Relaxed structures: W3MoSi8

Biaxial strain was applied to W3MoSi8 in the (100) plane. Positive strain is tensile. Indices refer to the conventional cell of the ordered crystal (Cmmm). On the tetragonal axes of the simpler crystal in which Mo and W aren't told apart, (100) is of the type {110}. The atoms and the rest of the lattice relaxed, so that the only stress is the imposed one.

W3MoSi8 (Cmmm), relaxed in r2SCAN (VASP):
{"group": "Cmmm", "cell": {"a": 4.54, "b": 7.808, "c": 9.085}, "sites": [["Mo", "2b", 0, 0.5, 0], ["Si", "4i", 0, 0.1649, 0], ["Si", "4j", 0, 0.1653, 0.5], ["Si", "8n", 0, 0.3349, 0.2496], ["W", "2c", 0, 0.5, 0.5], ["W", "4k", 0, 0, 0.2496]]}

W3MoSi8 (Cmmm), -0.5% biaxial strain in the (100) plane, relaxed in r2SCAN (VASP):
{"group": "Cmmm", "cell": {"a": 4.547, "b": 7.769, "c": 9.04}, "sites": [["Mo", "2b", 0, 0.5, 0], ["Si", "4i", 0, 0.1651, 0], ["Si", "4j", 0, 0.1655, 0.5], ["Si", "8n", 0, 0.3348, 0.2495], ["W", "2c", 0, 0.5, 0.5], ["W", "4k", 0, 0, 0.2496]]}

W3MoSi8 (Cmmm), -0.5% biaxial strain in the (100) plane, relaxed in PBE (VASP):
{"group": "Cmmm", "cell": {"a": 4.57, "b": 7.83, "c": 9.083}, "sites": [["Mo", "2b", 0, 0.5, 0], ["Si", "4i", 0, 0.1654, 0], ["Si", "4j", 0, 0.1658, 0.5], ["Si", "8n", 0, 0.3346, 0.2494], ["W", "2c", 0, 0.5, 0.5], ["W", "4k", 0, 0, 0.2496]]}

W3MoSi8 (Cmmm), +0.5% biaxial strain in the (100) plane, relaxed in r2SCAN (VASP):
{"group": "Cmmm", "cell": {"a": 4.532, "b": 7.847, "c": 9.13}, "sites": [["Mo", "2b", 0, 0.5, 0], ["Si", "4i", 0, 0.1647, 0], ["Si", "4j", 0, 0.1652, 0.5], ["Si", "8n", 0, 0.3351, 0.2496], ["W", "2c", 0, 0.5, 0.5], ["W", "4k", 0, 0, 0.2496]]}

W3MoSi8 (Cmmm), +0.5% biaxial strain in the (100) plane, relaxed in PBE (VASP):
{"group": "Cmmm", "cell": {"a": 4.554, "b": 7.908, "c": 9.174}, "sites": [["Mo", "2b", 0, 0.5, 0], ["Si", "4i", 0, 0.165, 0], ["Si", "4j", 0, 0.1655, 0.5], ["Si", "8n", 0, 0.3349, 0.2495], ["W", "2c", 0, 0.5, 0.5], ["W", "4k", 0, 0, 0.2496]]}

W3MoSi8 (Cmmm), +1% biaxial strain in the (100) plane, relaxed in r2SCAN (VASP):
{"group": "Cmmm", "cell": {"a": 4.525, "b": 7.886, "c": 9.176}, "sites": [["Mo", "2b", 0, 0.5, 0], ["Si", "4i", 0, 0.1645, 0], ["Si", "4j", 0, 0.165, 0.5], ["Si", "8n", 0, 0.3353, 0.2496], ["W", "2c", 0, 0.5, 0.5], ["W", "4k", 0, 0, 0.2496]]}

W3MoSi8 (Cmmm), +1% biaxial strain in the (100) plane, relaxed in PBE (VASP):
{"group": "Cmmm", "cell": {"a": 4.547, "b": 7.948, "c": 9.22}, "sites": [["Mo", "2b", 0, 0.5, 0], ["Si", "4i", 0, 0.1648, 0], ["Si", "4j", 0, 0.1653, 0.5], ["Si", "8n", 0, 0.335, 0.2495], ["W", "2c", 0, 0.5, 0.5], ["W", "4k", 0, 0, 0.2496]]}

W3MoSi8 (Cmmm), +1% biaxial strain in the (100) plane, other dimensions held, relaxed in r2SCAN (VASP):
{"group": "Cmmm", "cell": {"a": 4.54, "b": 7.886, "c": 9.176}, "sites": [["Mo", "2b", 0, 0.5, 0], ["Si", "4i", 0, 0.1645, 0], ["Si", "4j", 0, 0.1649, 0.5], ["Si", "8n", 0, 0.3353, 0.2496], ["W", "2c", 0, 0.5, 0.5], ["W", "4k", 0, 0, 0.2496]]}

W3MoSi8 (Cmmm), +1% biaxial strain in the (100) plane, other dimensions held, relaxed in PBE (VASP):
{"group": "Cmmm", "cell": {"a": 4.562, "b": 7.948, "c": 9.22}, "sites": [["Mo", "2b", 0, 0.5, 0], ["Si", "4i", 0, 0.1648, 0], ["Si", "4j", 0, 0.1652, 0.5], ["Si", "8n", 0, 0.3351, 0.2495], ["W", "2c", 0, 0.5, 0.5], ["W", "4k", 0, 0, 0.2496]]}
